Relaxed structures: BeSO4

In BeSO4, every Be atom was replaced by Mg, Zn or Cd. Each began in the structure of BeSO4, and the atoms and the lattice relaxed within its symmetry.

BeSO4 (I-4), relaxed in PBEsol (Quantum ESPRESSO):
{"group": "I-4", "cell": {"a": 4.529, "c": 6.931}, "sites": [["Be", "2d", 0, 0.5, 0.75], ["O", "8g", 0.1352, 0.2342, 0.8798], ["S", "2a", 0, 0, 0]]}

BeSO4 (I-4), relaxed in LDA (VASP):
{"group": "I-4", "cell": {"a": 4.426, "c": 6.869}, "sites": [["Be", "2d", 0, 0.5, 0.75], ["O", "8g", 0.1421, 0.2349, 0.8795], ["S", "2a", 0, 0, 0]]}

BeSO4 (I-4), relaxed in MS2 (GPAW):
{"group": "I-4", "cell": {"a": 4.511, "c": 6.916}, "sites": [["Be", "2d", 0, 0.5, 0.75], ["O", "8g", 0.1396, 0.2327, 0.8799], ["S", "2a", 0, 0, 0]]}

MgSO4 (I-4), relaxed in PBEsol (Quantum ESPRESSO):
{"group": "I-4", "cell": {"a": 5.216, "c": 7.624}, "sites": [["Mg", "2d", 0, 0.5, 0.75], ["O", "8g", 0.1062, 0.2076, 0.8892], ["S", "2a", 0, 0, 0]]}

MgSO4 (I-4), relaxed in LDA (VASP):
{"group": "I-4", "cell": {"a": 5.129, "c": 7.516}, "sites": [["Mg", "2d", 0, 0.5, 0.75], ["O", "8g", 0.1104, 0.2079, 0.8884], ["S", "2a", 0, 0, 0]]}

MgSO4 (I-4), relaxed in MS2 (GPAW):
{"group": "I-4", "cell": {"a": 5.192, "c": 7.593}, "sites": [["Mg", "2d", 0, 0.5, 0.75], ["O", "8g", 0.1105, 0.2062, 0.889], ["S", "2a", 0, 0, 0]]}

ZnSO4 (I-4), relaxed in PBEsol (Quantum ESPRESSO):
{"group": "I-4", "cell": {"a": 4.903, "c": 7.488}, "sites": [["O", "8g", 0.1503, 0.2013, 0.8885], ["S", "2a", 0, 0, 0], ["Zn", "2d", 0, 0.5, 0.75]]}

ZnSO4 (I-4), relaxed in LDA (VASP):
{"group": "I-4", "cell": {"a": 4.769, "c": 7.462}, "sites": [["O", "8g", 0.1575, 0.2022, 0.8888], ["S", "2a", 0, 0, 0], ["Zn", "2d", 0, 0.5, 0.75]]}

ZnSO4 (I-4), relaxed in MS2 (GPAW):
{"group": "I-4", "cell": {"a": 4.899, "c": 7.463}, "sites": [["O", "8g", 0.1532, 0.1989, 0.8883], ["S", "2a", 0, 0, 0], ["Zn", "2d", 0, 0.5, 0.75]]}

CdSO4 (I-4), relaxed in PBEsol (Quantum ESPRESSO):
{"group": "I-4", "cell": {"a": 5.293, "c": 7.589}, "sites": [["Cd", "2d", 0, 0.5, 0.75], ["O", "8g", 0.152, 0.177, 0.8899], ["S", "2a", 0, 0, 0]]}

CdSO4 (I-4), relaxed in LDA (VASP):
{"group": "I-4", "cell": {"a": 5.118, "c": 7.54}, "sites": [["Cd", "2d", 0, 0.5, 0.75], ["O", "8g", 0.1635, 0.1753, 0.89], ["S", "2a", 0, 0, 0]]}

CdSO4 (I-4), relaxed in MS2 (GPAW):
{"group": "I-4", "cell": {"a": 5.256, "c": 7.616}, "sites": [["Cd", "2d", 0, 0.5, 0.75], ["O", "8g", 0.1554, 0.1753, 0.8903], ["S", "2a", 0, 0, 0]]}
